Relaxed structures: Al4PAsSb2

In Al4PAsSb2, one As atom in 4 was replaced by S or Se. All runs used one cell of 32 atoms, in which the atoms and the lattice relaxed.

Al4PAsSb2 (Pmm2), relaxed in r2SCAN (VASP):
{"group": "Pmm2", "cell": {"a": 4.15, "b": 8.303, "c": 5.888}, "sites": [["Al", "1c", 0.5, 0, 0.4687], ["Al", "1d", 0.5, 0.5, 0.4839], ["Al", "2g", 0, 0.2431, 0.0238], ["As", "1b", 0, 0.5, 0.2494], ["P", "1a", 0, 0, 0.2504], ["Sb", "2h", 0.5, 0.2463, 0.75]]}

S substituting for As in Al4PAsSb2 (Pmm2), 1 in 4, relaxed in r2SCAN (VASP):
{"group": "Fmm2", "cell": {"a": 16.628, "b": 16.687, "c": 11.62}, "sites": [["Al", "8c", 0, 0.1283, 0.7369], ["Al", "8c", 0, 0.1305, 0.2352], ["Al", "8d", 0.125, 0, 0.5084], ["Al", "8d", 0.125, 0, 0.0103], ["Al", "16e", 0.1248, 0.2489, 0.5161], ["Al", "16e", 0.2491, 0.1284, 0.738], ["As", "4a", 0, 0, 0.6257], ["As", "8d", 0.2496, 0, 0.1266], ["P", "8b", 0.25, 0.25, 0.1248], ["P", "8c", 0, 0.2493, 0.6235], ["S", "4a", 0, 0, 0.1252], ["Sb", "16e", 0.1237, 0.1268, 0.8772], ["Sb", "16e", 0.1247, 0.1259, 0.3731]]}

S substituting for As in Al4PAsSb2 (Pmm2), 1 in 4, relaxed in PBEsol (VASP):
{"group": "Fmm2", "cell": {"a": 16.617, "b": 16.666, "c": 11.588}, "sites": [["Al", "8c", 0, 0.1287, 0.7366], ["Al", "8c", 0, 0.13, 0.2346], ["Al", "8d", 0.1246, 0, 0.0105], ["Al", "8d", 0.1251, 0, 0.5085], ["Al", "16e", 0.1248, 0.2489, 0.5164], ["Al", "16e", 0.249, 0.1286, 0.738], ["As", "4a", 0, 0, 0.626], ["As", "8d", 0.2495, 0, 0.1268], ["P", "8b", 0.25, 0.25, 0.1246], ["P", "8c", 0, 0.2496, 0.6232], ["S", "4a", 0, 0, 0.1255], ["Sb", "16e", 0.1236, 0.1269, 0.8773], ["Sb", "16e", 0.1246, 0.1259, 0.373]]}

Se substituting for As in Al4PAsSb2 (Pmm2), 1 in 4, relaxed in r2SCAN (VASP):
{"group": "Fmm2", "cell": {"a": 16.691, "b": 16.734, "c": 11.645}, "sites": [["Al", "8c", 0, 0.1276, 0.737], ["Al", "8c", 0, 0.1352, 0.2398], ["Al", "8d", 0.1242, 0, 0.5083], ["Al", "8d", 0.1298, 0, 0.0057], ["Al", "16e", 0.1252, 0.2491, 0.5168], ["Al", "16e", 0.2492, 0.1289, 0.7373], ["As", "4a", 0, 0, 0.6256], ["As", "8d", 0.2488, 0, 0.6268], ["P", "8b", 0.25, 0.25, 0.1246], ["P", "8c", 0, 0.2479, 0.6232], ["Sb", "16e", 0.1242, 0.1276, 0.876], ["Sb", "16e", 0.1255, 0.1264, 0.3742], ["Se", "4a", 0, 0, 0.1258]]}

Se substituting for As in Al4PAsSb2 (Pmm2), 1 in 4, relaxed in PBEsol (VASP):
{"group": "Fmm2", "cell": {"a": 16.68, "b": 16.714, "c": 11.615}, "sites": [["Al", "8c", 0, 0.1279, 0.7368], ["Al", "8c", 0, 0.1349, 0.2394], ["Al", "8d", 0.1243, 0, 0.5082], ["Al", "8d", 0.1296, 0, 0.0058], ["Al", "16e", 0.1252, 0.249, 0.5172], ["Al", "16e", 0.2491, 0.1291, 0.7373], ["As", "4a", 0, 0, 0.6258], ["As", "8d", 0.2488, 0, 0.6272], ["P", "8b", 0.25, 0.25, 0.1244], ["P", "8c", 0, 0.248, 0.6227], ["Sb", "16e", 0.1241, 0.1279, 0.8761], ["Sb", "16e", 0.1256, 0.1265, 0.3741], ["Se", "4a", 0, 0, 0.1261]]}
